Relaxed structures: B3As2Sb

One point defect at a time was put into B3As2Sb: As vacancy (site 1 of 2); Sb-on-As antisite (site 1 of 2); Sb vacancy. The perfect cell has 24 atoms. Its lattice was held, and the atoms relaxed.

B3As2Sb (P3m1), relaxed in PBEsol (GPAW):
{"group": "P3m1", "cell": {"a": 3.485, "c": 8.547}, "sites": [["As", "1a", 0, 0, 0.9949], ["As", "1b", "1/3", "2/3", 0.6746], ["B", "1a", 0, 0, 0.2349], ["B", "1b", "1/3", "2/3", 0.9169], ["B", "1c", "2/3", "1/3", 0.5968], ["Sb", "1c", "2/3", "1/3", 0.3319]]}

A neutral As vacancy (site 1 of 2) in B3As2Sb (P3m1), 24-atom cell, spin-polarized, relaxed in PBEsol (GPAW):
{"group": "P3m1", "cell": {"a": 6.97, "c": 8.547}, "sites": [["As", "1c", "2/3", "1/3", 0.3222], ["As", "3d", 0.1732, 0.3463, 0.329], ["As", "3d", 0.507, 0.014, 0.9944], ["B", "1a", 0, 0, 0.7458], ["B", "1b", "1/3", "2/3", 0.4276], ["B", "1c", "2/3", "1/3", 0.0854], ["B", "3d", 0.2409, 0.4818, 0.106], ["B", "3d", 0.3346, 0.1673, 0.3938], ["B", "3d", 0.5025, 0.0049, 0.7596], ["Sb", "1b", "1/3", "2/3", 0.6808], ["Sb", "3d", 0.3317, 0.1658, 0.6615]]}

A neutral Sb-on-As antisite (site 1 of 2) in B3As2Sb (P3m1), 24-atom cell, relaxed in PBEsol (GPAW):
{"group": "P3m1", "cell": {"a": 6.97, "c": 8.547}, "sites": [["As", "1c", "2/3", "1/3", 0.3226], ["As", "3d", 0.0014, 0.5007, 0.0062], ["As", "3d", 0.1684, 0.3367, 0.328], ["B", "1a", 0, 0, 0.7485], ["B", "1b", "1/3", "2/3", 0.4093], ["B", "1c", "2/3", "1/3", 0.0826], ["B", "3d", 0.174, 0.3479, 0.0874], ["B", "3d", 0.3357, 0.1678, 0.4012], ["B", "3d", 0.5001, 0.0002, 0.7662], ["Sb", "1a", 0, 0, 0.0046], ["Sb", "1b", "1/3", "2/3", 0.6713], ["Sb", "3d", 0.3368, 0.1684, 0.6647]]}
